Crystal record: TiRuAl (Cmcm)

This crystal was modelled from ZrRuAl (Cmcm) by replacing Zr by Ti.

Method
Our DFT code relaxed the cell in r2SCAN, with our DFT code's soft PAW datasets, plane waves to 500 eV, Gaussian smearing of 0.1 eV. A copy was also relaxed with the hybrid HSE06 (our DFT code).

Computing times, on virtual CPUs of a shared AMD EPYC server
Method | k-points | One run
r2SCAN (our DFT code) | 11×11×7 | 57 s on 1 CPU
TM (VASP) | 11×11×7 | not given
r2SCAN+SOC (our DFT code) | 11×11×7 | 78 s on 2 CPUs
HSE06 (our DFT code) | 9×9×6 | 74 s on 4 CPUs
PBEsol+DMFT (w2dynamics) | 10×10×6 | not given
One run is the wall time to compute the 6-atom cell from scratch, at fixed geometry with those k-points, plus any analysis of its bands, orbitals and charges, which differs between methods. DMFT's k-points and times are for primitive cells, which can have fewer atoms, and one run covers its bands and all the iterations of its loop.

The plasma energy is the unscreened one, from the bands' slopes on the Fermi surface, which was sampled on a fine grid of its own, and not on the k-mesh. It is not the plasmon's energy, which is shifted by transitions between bands. Among metals that have been measured, Drude fits to optical data mostly come within 10% of such values for simple and noble metals. They are up to about 40% lower for transition metals and their compounds, and lower still for strongly correlated ones. The mean over directions is a root mean square. The product ρλ of resistivity and mean free path follows from the Fermi surface alone, which was sampled on a fine grid of its own, and not on the k-mesh. It assumes one mean free path λ for all electrons, and gives neither ρ nor λ by itself. The smaller it is, the less resistivity a thin film's or wire's surfaces add. As a guide to real films it is rough: among metals that have been measured, fits to resistivity against thickness match it for some, and are larger for most, at times tenfold. The mean over directions is a harmonic one. HSE06 tends to make a metal's bands too wide and its moments too large, so a GGA is often nearer to measurement.

Structure
data_TiRuAl
_symmetry_space_group_name_H-M 'Cmcm'
_symmetry_Int_Tables_number 63
_cell_length_a 4.103
_cell_length_b 8.501
_cell_length_c 5.219
_cell_angle_alpha 90
_cell_angle_beta 90
_cell_angle_gamma 90
loop_
_atom_site_label
_atom_site_fract_x
_atom_site_fract_y
_atom_site_fract_z
Al1 0 0 0
Ti1 0 0.7114 0.25
Ru1 0 0.4 0.25

Properties
Property | r2SCAN | HSE06
Formation energy (eV/atom) | −0.609 | −0.688
Volume per atom (Å³) | 15.17 | 15.02
Drude plasma energy (mean over directions), in eV | 4.44 | n/a
Resistivity times mean free path, ρλ (mean over directions), in 10⁻¹⁶ Ω m² | 12.1 | n/a

It has no band gap in r2SCAN, and the states at the Fermi level are mainly Ti d and Ru d. It has none in HSE06 either. Dynamical mean-field theory (PBEsol+DMFT in w2dynamics; U = 4.7 eV and J = 0.62 eV on Ru d; U = 3.7 eV and J = 0.57 eV on Ti d) describes the paramagnet at 600 K. Such results depend on U and J. The paramagnet is a Fermi liquid. It has a mass enhancement of 1.1 and no large unscreened d moment.

Stability
At 0 K, PBEsol in our DFT code finds an imaginary vibration in a supercell of 192 atoms, which may only come from too few k-points, though PBEsol in the program VASP finds no imaginary vibration at the zone centre.